Relaxed structures: Ga5N2PAs2

The amount of Si in Ga5N2PAs2 was varied, by putting it in place of one Ga atom (site 1 of 5) in cells of 20 and 10 atoms. In each cell the atoms and the lattice relaxed.

Si substituting for Ga (site 1 of 5) in Ga5N2PAs2 (Cm), 10% Si, relaxed in PBE (Quantum ESPRESSO):
20
Lattice="-1.4247 -3.7288 4.9752 1.4242 -3.7336 -4.9789 9.4963 1.8662 -0.0328" pbc="T T T"
Si 1.652 -3.736 -4.653
P 8.874 -1.866 -4.241
Ga 4.845 -3.744 -3.783
N 2.809 -3.736 -3.302
Ga 8.07 -3.757 -3.023
N 6.228 -3.73 -2.304
Ga 2.551 -1.807 -2.279
Ga 6.109 -1.861 -1.313
As 9.828 -3.782 -1.225
As 9.826 0.053 -1.226
As 3.897 -1.883 -0.263
As 3.922 -5.587 -0.247
Ga 0.226 -3.73 0.304
P 7.372 -1.863 0.696
Ga 3.449 -3.731 1.233
N 1.518 -3.726 1.787
Ga 6.661 -3.706 1.958
N 4.833 -3.73 2.688
Ga 1.14 -1.916 2.707
Ga 4.709 -1.861 3.676

Si substituting for Ga (site 1 of 5) in Ga5N2PAs2 (Cm), 20% Si, relaxed in PBE (Quantum ESPRESSO):
10
Lattice="0 3.7717 0 -1.4432 0 4.9475 9.4231 -1.8859 -0.0898" pbc="T T T"
Si 0.201 0 0.368
P 7.376 1.886 0.693
Ga 3.4 0 1.154
N 1.382 0 1.684
Ga 6.609 0 1.927
N 4.771 0 2.624
Ga 1.096 1.886 2.62
Ga 4.657 1.886 3.569
As -1.104 1.886 3.852
As 2.448 1.886 4.651
